Relaxed structures: Au2Al

One point defect at a time was put into Au2Al: Au vacancy (10-fold site); Au vacancy (9-fold site). The perfect cell has 36 atoms. Its lattice was held, and the atoms relaxed.

Au2Al (Cmc21), relaxed in r2SCAN:
{"group": "Cmc2_1", "cell": {"a": 3.376, "b": 8.893, "c": 6.885}, "sites": [["Al", "4a", 0, 0.3546, 0.6979], ["Au", "4a", 0, 0.0724, 0.497], ["Au", "4a", 0, 0.355, 0.3181]]}

Au2Al (Cmc21), relaxed in PBEsol:
{"group": "Cmc2_1", "cell": {"a": 3.323, "b": 8.873, "c": 6.875}, "sites": [["Al", "4a", 0, 0.3558, 0.6967], ["Au", "4a", 0, 0.0719, 0.4982], ["Au", "4a", 0, 0.3544, 0.3181]]}

A neutral Au vacancy (10-fold site) in Au2Al (Cmc21), 36-atom cell, relaxed in r2SCAN:
35
Lattice="0 -8.8928 0 -5.0637 -4.4464 -6.8848 5.0637 4.4464 -6.8848" pbc="T T T"
Au 0.043 -8.259 -13.699
Au 0.171 -5.675 -12.595
Al 0.085 -3.19 -11.688
Au -1.609 -5.092 -10.349
Au 1.688 -5.103 -10.263
Au 0.09 -0.631 -10.35
Au -1.707 -7.597 -9.083
Au -3.376 -3.182 -9.078
Au -0.002 -3.153 -9.038
Au 3.378 -3.153 -9.038
Au 1.688 1.283 -8.97
Al -3.376 -5.735 -8.363
Al -1.612 -10.164 -8.285
Al -0.009 -5.749 -8.208
Al 3.384 -5.749 -8.208
Al 1.688 -1.309 -8.227
Au -0.125 -8.254 -6.849
Au -1.731 -3.813 -6.814
Au 1.688 -3.762 -6.787
Au 3.501 0.639 -6.849
Au -3.376 -5.944 -5.797
Au -1.859 -10.121 -5.71
Au -0.003 -5.735 -5.591
Au 3.379 -5.735 -5.591
Au 1.688 -1.217 -5.624
Al -1.773 -7.636 -4.803
Al -0.039 -3.107 -4.826
Al 3.415 -3.107 -4.826
Al 1.688 1.316 -4.814
Al -3.376 -3.182 -4.74
Au -1.778 -5.077 -3.465
Au -0.078 -0.645 -3.464
Au 1.688 -5.105 -3.347
Au 0.019 -3.151 -2.198
Al -0.075 -5.718 -1.4

A neutral Au vacancy (10-fold site) in Au2Al (Cmc21), 36-atom cell, relaxed in PBEsol:
35
Lattice="0 -8.8732 0 -4.9847 -4.4366 -6.8751 4.9847 4.4366 -6.8751" pbc="T T T"
Au 0.035 -8.233 -13.698
Au 0.16 -5.664 -12.562
Al 0.078 -3.184 -11.675
Au -1.605 -5.083 -10.344
Au 0.048 -0.621 -10.324
Au 1.662 -5.09 -10.244
Au -3.323 -3.16 -9.072
Au -1.711 -7.576 -9.048
Au -0.017 -3.145 -9.04
Au 3.34 -3.145 -9.04
Au 1.662 1.274 -8.976
Al -1.614 -10.134 -8.252
Al -3.323 -5.692 -8.296
Al -0.02 -5.734 -8.199
Al 3.343 -5.734 -8.199
Al 1.662 -1.302 -8.221
Au -0.103 -8.248 -6.853
Au 3.426 0.625 -6.853
Au -1.697 -3.796 -6.823
Au 1.662 -3.777 -6.824
Au -1.822 -10.101 -5.687
Au -3.323 -5.875 -5.732
Au -0.006 -5.73 -5.6
Au 3.329 -5.73 -5.6
Au 1.662 -1.247 -5.629
Al -1.74 -7.62 -4.8
Al -0.028 -3.119 -4.803
Al 3.351 -3.119 -4.803
Al 1.662 1.291 -4.808
Al -3.323 -3.181 -4.729
Au -0.057 -0.646 -3.469
Au -1.709 -5.058 -3.449
Au 1.662 -5.087 -3.387
Au 0.05 -3.14 -2.173
Al -0.047 -5.697 -1.377

A neutral Au vacancy (9-fold site) in Au2Al (Cmc21), 36-atom cell, relaxed in r2SCAN:
35
Lattice="0 -8.8928 0 -5.0637 -4.4464 -6.8848 5.0637 4.4464 -6.8848" pbc="T T T"
Au -0.013 -5.739 -12.586
Al -0.134 -3.147 -11.676
Au 0.203 -0.674 -10.561
Au 1.688 -5.06 -10.37
Au -1.702 -5.091 -10.296
Au -0.005 -3.142 -9.078
Au 3.381 -3.142 -9.078
Au 1.688 1.303 -9.116
Au -1.69 -7.61 -9.048
Au -3.376 -3.123 -8.959
Al -1.562 -10.155 -8.317
Al 0.003 -5.737 -8.262
Al 3.373 -5.737 -8.262
Al 1.688 -1.289 -8.285
Al -3.376 -5.713 -8.125
Au 0.035 -8.294 -6.914
Au 1.688 -3.808 -6.902
Au 3.341 0.599 -6.914
Au -4.951 -12.837 -6.735
Au -1.8 -3.945 -6.735
Au -3.376 -7.826 -6.563
Au -1.674 -10.186 -5.701
Au 0.075 -5.758 -5.633
Au 3.301 -5.758 -5.633
Au 1.688 -1.329 -5.624
Al -1.554 -7.594 -4.791
Al 0.023 -3.19 -4.778
Al 3.352 -3.19 -4.778
Al -3.376 -3.107 -4.821
Al 1.688 1.242 -4.723
Au -1.891 -5.121 -3.676
Au 0.014 -0.644 -3.411
Au 1.688 -5.1 -3.349
Au 0.002 -3.164 -2.163
Al -0.126 -5.708 -1.432

A neutral Au vacancy (9-fold site) in Au2Al (Cmc21), 36-atom cell, relaxed in PBEsol:
35
Lattice="0 -8.8732 0 -4.9847 -4.4366 -6.8751 4.9847 4.4366 -6.8751" pbc="T T T"
Au 0.047 -5.72 -12.547
Al -0.027 -3.112 -11.662
Au 0.178 -0.672 -10.489
Au -1.656 -5.093 -10.319
Au 1.662 -5.051 -10.289
Au -1.654 -7.603 -9.064
Au -0.044 -3.138 -9.052
Au 3.367 -3.138 -9.052
Au 1.662 1.287 -9.052
Au -3.323 -3.147 -9.014
Al -1.597 -10.128 -8.269
Al 1.662 -1.301 -8.25
Al -0.014 -5.72 -8.224
Al 3.338 -5.72 -8.224
Al -3.323 -5.703 -8.137
Au -0.003 -8.259 -6.87
Au 1.662 -3.799 -6.892
Au 3.326 0.614 -6.87
Au -4.861 -12.79 -6.767
Au -1.786 -3.917 -6.767
Au -3.323 -7.892 -6.684
Au -1.709 -10.157 -5.672
Au 0.043 -5.727 -5.617
Au 3.28 -5.727 -5.617
Au 1.662 -1.315 -5.631
Al -1.635 -7.548 -4.787
Al -0.016 -3.165 -4.794
Al 3.339 -3.165 -4.794
Al -3.323 -3.149 -4.772
Al 1.662 1.249 -4.752
Au -1.84 -5.109 -3.614
Au 1.662 -5.092 -3.38
Au -0.006 -0.656 -3.444
Au -0.008 -3.167 -2.189
Al -0.065 -5.692 -1.394
